Relaxed structures: K

In pure K, every K atom was replaced by Li, Sr or La. Each began in the structure of K, and the atoms and the lattice relaxed within its symmetry.

K (Fm-3m), relaxed in vdW-DF2 (SIESTA):
{"group": "Fm-3m", "cell": {"a": 6.334}, "sites": [["K", "4a", 0, 0, 0]]}

Li (Fm-3m), relaxed in LDA (GPAW):
{"group": "Fm-3m", "cell": {"a": 4.247}, "sites": [["Li", "4a", 0, 0, 0]]}

Li (Fm-3m), relaxed in vdW-DF2 (SIESTA):
{"group": "Fm-3m", "cell": {"a": 4.247}, "sites": [["Li", "4a", 0, 0, 0]]}

Sr (Fm-3m), relaxed in vdW-DF2 (SIESTA):
{"group": "Fm-3m", "cell": {"a": 5.859}, "sites": [["Sr", "4a", 0, 0, 0]]}

La (Fm-3m), relaxed in LDA (GPAW):
{"group": "Fm-3m", "cell": {"a": 5.071}, "sites": [["La", "4a", 0, 0, 0]]}

La (Fm-3m), relaxed in vdW-DF2 (SIESTA):
{"group": "Fm-3m", "cell": {"a": 5.453}, "sites": [["La", "4a", 0, 0, 0]]}
